Sc5PS4 (Immm)

The starting structure is a calculated one from the Alexandria database (agm006097630).

Method
The geometry is from r2SCAN (our DFT code, 500 eV cutoff) under symmetry constraints. Single-point runs followed with the hybrid HSE06 (our DFT code). Values from PBEsol (our DFT code) and the machine-learned potential MACE-MPA-0 follow a separate relaxation.

Computing times, on virtual CPUs of a shared AMD EPYC server
Method | k-points | One run
r2SCAN (our DFT code) | 9×9×9 | 1.7 min on 1 CPU
r2SCAN (VASP) | 9×9×9 | not given
PBEsol (our DFT code) | 9×9×9 | 76 s on 1 CPU
r2SCAN (our DFT code, second run) | 9×9×9 | 69 s on 1 CPU
r2SCAN-L (VASP) | 9×9×9 | not given
HSE06 (our DFT code) | 9×9×9 | 48 s on 16 CPUs
HISS (our DFT code) | 9×9×9 | 57 s on 16 CPUs
MACE-MPA-0 | n/a | under 1 s on 1 CPU
One run is the wall time to compute the 10-atom cell from scratch, at fixed geometry with those k-points, plus any analysis of its bands, orbitals and charges, which differs between methods.

The formation energy's elemental references include orthorhombic P and the S8 molecule. HSE06 tends to make a metal's bands too wide and its moments too large, so a GGA is often nearer to measurement. The density of states is a broadened average over interpolated bands, and can be 20% or more from the value at the Fermi level itself.

Structure
data_Sc5PS4
_symmetry_space_group_name_H-M 'Immm'
_symmetry_Int_Tables_number 71
_cell_length_a 3.702
_cell_length_b 5.23
_cell_length_c 18.499
_cell_angle_alpha 90
_cell_angle_beta 90
_cell_angle_gamma 90
loop_
_atom_site_label
_atom_site_fract_x
_atom_site_fract_y
_atom_site_fract_z
P1 0 0.5 0
S1 0.5 0 0.1011
S2 0 0.5 0.2001
Sc1 0 0 0
Sc2 0 0 0.2006
Sc3 0 0 0.4023

Properties
Property | Method and value
Formation energy (eV/atom) | r2SCAN gives −2.090, PBEsol gives −1.955, MACE-MPA-0 gives −1.835
Volume per atom (Å³) | r2SCAN gives 17.91, PBEsol gives 17.27, MACE-MPA-0 gives 17.84
Bulk modulus (GPa) | PBEsol gives 108, MACE-MPA-0 gives 100
Density of states at E_F (states/eV per atom) | r2SCAN gives 0.46, HSE06 gives 0.39, PBEsol gives 0.45
Shear modulus (GPa) | PBEsol gives 62, MACE-MPA-0 gives 66
Debye temperature from elasticity (K) | PBEsol gives 524, MACE-MPA-0 gives 543

It has no band gap in r2SCAN, and the states at the Fermi level are mainly Sc d. It has none in HSE06 or HISS either.

Stability
At 0 K, PBEsol finds no imaginary vibration at the zone centre.